Relaxed structures: C7H8N4S

Hydrostatic pressure was applied to C7H8N4S. The atoms and the lattice relaxed at each pressure.

C7H8N4S (P21), relaxed in HSE06+D3 (VASP):
{"group": "P2_1", "cell": {"a": 4.366, "b": 5.366, "c": 17.301, "beta": 93.14}, "sites": [["C", "2a", 0.0383, 0.0791, 0.354], ["C", "2a", 0.2201, 0.4434, 0.9459], ["C", "2a", 0.2614, 0.4405, 0.7433], ["C", "2a", 0.2693, 0.215, 0.6219], ["C", "2a", 0.3534, 0.5868, 0.8801], ["C", "2a", 0.3742, 0.2415, 0.7002], ["C", "2a", 0.4206, 0.616, 0.2471], ["H", "2a", 0.0015, 0.8643, 0.073], ["H", "2a", 0.0317, 0.8954, 0.4558], ["H", "2a", 0.1913, 0.5646, 0.9955], ["H", "2a", 0.2013, 0.7359, 0.859], ["H", "2a", 0.207, 0.2045, 0.3813], ["H", "2a", 0.282, 0.4525, 0.2557], ["H", "2a", 0.3723, 0.2909, 0.9641], ["H", "2a", 0.4269, 0.1723, 0.1023], ["N", "2a", 0.0537, 0.6121, 0.7181], ["N", "2a", 0.0589, 0.3946, 0.6], ["N", "2a", 0.3987, 0.4262, 0.8144], ["N", "2a", 0.4085, 0.7283, 0.1793], ["S", "2a", 0.3798, 0.9988, 0.5602]]}

C7H8N4S (P21), relaxed in rVV10 (our DFT code):
{"group": "P2_1", "cell": {"a": 4.294, "b": 5.375, "c": 17.261, "beta": 92.1}, "sites": [["C", "2a", 0.0381, 0.0823, 0.3532], ["C", "2a", 0.2193, 0.4432, 0.9488], ["C", "2a", 0.2676, 0.4414, 0.7441], ["C", "2a", 0.2752, 0.2132, 0.6218], ["C", "2a", 0.3581, 0.589, 0.8823], ["C", "2a", 0.3822, 0.2399, 0.7003], ["C", "2a", 0.4096, 0.6128, 0.2474], ["H", "2a", 0.0062, 0.8638, 0.0703], ["H", "2a", 0.0308, 0.8966, 0.4564], ["H", "2a", 0.1872, 0.5639, 0.9991], ["H", "2a", 0.2029, 0.7386, 0.8613], ["H", "2a", 0.2095, 0.2089, 0.3802], ["H", "2a", 0.2681, 0.4481, 0.2565], ["H", "2a", 0.3744, 0.2898, 0.9665], ["H", "2a", 0.4175, 0.1744, 0.1003], ["N", "2a", 0.0559, 0.6149, 0.7195], ["N", "2a", 0.0609, 0.3954, 0.5999], ["N", "2a", 0.3958, 0.7256, 0.1784], ["N", "2a", 0.407, 0.4276, 0.8156], ["S", "2a", 0.3875, 0.9933, 0.5587]]}

C7H8N4S (P21), relaxed in r2SCAN+D3(BJ) (our DFT code):
{"group": "P2_1", "cell": {"a": 4.284, "b": 5.411, "c": 17.214, "beta": 91.57}, "sites": [["C", "2a", 0.0369, 0.079, 0.3538], ["C", "2a", 0.2186, 0.4439, 0.9465], ["C", "2a", 0.2657, 0.441, 0.7426], ["C", "2a", 0.2741, 0.2144, 0.6211], ["C", "2a", 0.3568, 0.5871, 0.8799], ["C", "2a", 0.3799, 0.2414, 0.6991], ["C", "2a", 0.4133, 0.6165, 0.249], ["H", "2a", 0.0057, 0.8657, 0.072], ["H", "2a", 0.0282, 0.8952, 0.4563], ["H", "2a", 0.1863, 0.5634, 0.9965], ["H", "2a", 0.2027, 0.7349, 0.8593], ["H", "2a", 0.207, 0.2038, 0.3806], ["H", "2a", 0.2729, 0.4537, 0.2581], ["H", "2a", 0.3729, 0.2926, 0.9639], ["H", "2a", 0.4192, 0.1706, 0.1035], ["N", "2a", 0.0556, 0.6119, 0.7183], ["N", "2a", 0.0622, 0.3946, 0.5995], ["N", "2a", 0.4007, 0.729, 0.1807], ["N", "2a", 0.4039, 0.4273, 0.8135], ["S", "2a", 0.3855, 0.9968, 0.5584]]}

C7H8N4S (P21), at 1 GPa, relaxed in HSE06+D3 (VASP):
{"group": "P2_1", "cell": {"a": 4.199, "b": 5.33, "c": 16.958, "beta": 91.99}, "sites": [["C", "2a", 0.0377, 0.0841, 0.3527], ["C", "2a", 0.2174, 0.4447, 0.9524], ["C", "2a", 0.2649, 0.4408, 0.746], ["C", "2a", 0.2736, 0.213, 0.6228], ["C", "2a", 0.3552, 0.5892, 0.8848], ["C", "2a", 0.3787, 0.2381, 0.7023], ["C", "2a", 0.4149, 0.6089, 0.244], ["H", "2a", 0.015, 0.8697, 0.0656], ["H", "2a", 0.0294, 0.899, 0.4564], ["H", "2a", 0.1932, 0.5629, 0.0041], ["H", "2a", 0.1974, 0.7389, 0.8637], ["H", "2a", 0.2102, 0.2116, 0.3802], ["H", "2a", 0.2738, 0.4422, 0.2525], ["H", "2a", 0.3714, 0.2873, 0.9685], ["H", "2a", 0.4169, 0.1758, 0.0986], ["N", "2a", 0.0546, 0.6161, 0.7206], ["N", "2a", 0.0618, 0.397, 0.6004], ["N", "2a", 0.4025, 0.4257, 0.8183], ["N", "2a", 0.4039, 0.7231, 0.1751], ["S", "2a", 0.3856, 0.9945, 0.5594]]}

C7H8N4S (P21), at 1 GPa, relaxed in r2SCAN+D3(BJ) (our DFT code):
{"group": "P2_1", "cell": {"a": 4.102, "b": 5.399, "c": 16.83, "beta": 90.39}, "sites": [["C", "2a", 0.0337, 0.0838, 0.3523], ["C", "2a", 0.2197, 0.4457, 0.9539], ["C", "2a", 0.273, 0.4414, 0.7458], ["C", "2a", 0.2803, 0.2127, 0.622], ["C", "2a", 0.3641, 0.5893, 0.8853], ["C", "2a", 0.3865, 0.2378, 0.7015], ["C", "2a", 0.4057, 0.6091, 0.2454], ["H", "2a", 0.016, 0.8712, 0.0639], ["H", "2a", 0.0244, 0.8988, 0.4568], ["H", "2a", 0.1905, 0.5614, 0.0062], ["H", "2a", 0.204, 0.7373, 0.8646], ["H", "2a", 0.2076, 0.2108, 0.3793], ["H", "2a", 0.2643, 0.4427, 0.2543], ["H", "2a", 0.3774, 0.2906, 0.9692], ["H", "2a", 0.4023, 0.1736, 0.0992], ["N", "2a", 0.0609, 0.6161, 0.7212], ["N", "2a", 0.0673, 0.3972, 0.6001], ["N", "2a", 0.3925, 0.7232, 0.1758], ["N", "2a", 0.4127, 0.4268, 0.8179], ["S", "2a", 0.3927, 0.9932, 0.5577]]}

C7H8N4S (P21), at 2 GPa, relaxed in HSE06+D3 (VASP):
{"group": "P2_1", "cell": {"a": 3.897, "b": 5.634, "c": 16.089, "beta": 94.85}, "sites": [["C", "2a", 0.0693, 0.4216, 0.6534], ["C", "2a", 0.1906, 0.0216, 0.0186], ["C", "2a", 0.1943, 0.0736, 0.2429], ["C", "2a", 0.2331, 0.2917, 0.3728], ["C", "2a", 0.3072, 0.2749, 0.2889], ["C", "2a", 0.3085, 0.917, 0.1025], ["C", "2a", 0.4916, 0.4083, 0.2332], ["H", "2a", 0.03, 0.5966, 0.5437], ["H", "2a", 0.086, 0.551, 0.9869], ["H", "2a", 0.1441, 0.773, 0.1208], ["H", "2a", 0.2304, 0.2927, 0.625], ["H", "2a", 0.2545, 0.9091, 0.9673], ["H", "2a", 0.3157, 0.1919, 0.0123], ["H", "2a", 0.3747, 0.0751, 0.7574], ["H", "2a", 0.4318, 0.3443, 0.8968], ["N", "2a", 0.0006, 0.8953, 0.2694], ["N", "2a", 0.0402, 0.1041, 0.3964], ["N", "2a", 0.3125, 0.0939, 0.1676], ["N", "2a", 0.4936, 0.2972, 0.1613], ["S", "2a", 0.3675, 0.5045, 0.4394]]}

C7H8N4S (P21), at 2 GPa, relaxed in rVV10 (our DFT code):
{"group": "P2_1", "cell": {"a": 3.844, "b": 5.672, "c": 16.104, "beta": 96.6}, "sites": [["C", "2a", 0.0755, 0.4218, 0.6544], ["C", "2a", 0.1869, 0.0756, 0.2418], ["C", "2a", 0.1872, 0.0127, 0.0153], ["C", "2a", 0.2296, 0.2962, 0.3724], ["C", "2a", 0.3001, 0.2793, 0.2882], ["C", "2a", 0.3088, 0.9145, 0.1016], ["C", "2a", 0.4814, 0.4145, 0.2328], ["H", "2a", 0.0327, 0.5995, 0.5435], ["H", "2a", 0.0967, 0.5387, 0.993], ["H", "2a", 0.1446, 0.7692, 0.1196], ["H", "2a", 0.2372, 0.2922, 0.6264], ["H", "2a", 0.2565, 0.8975, 0.9652], ["H", "2a", 0.3117, 0.1835, 0.0084], ["H", "2a", 0.3855, 0.0828, 0.7575], ["H", "2a", 0.4222, 0.3462, 0.8944], ["N", "2a", 0.0066, 0.3955, 0.7322], ["N", "2a", 0.0361, 0.1066, 0.3961], ["N", "2a", 0.3033, 0.0958, 0.1661], ["N", "2a", 0.485, 0.3033, 0.16], ["S", "2a", 0.3702, 0.5119, 0.4401]]}
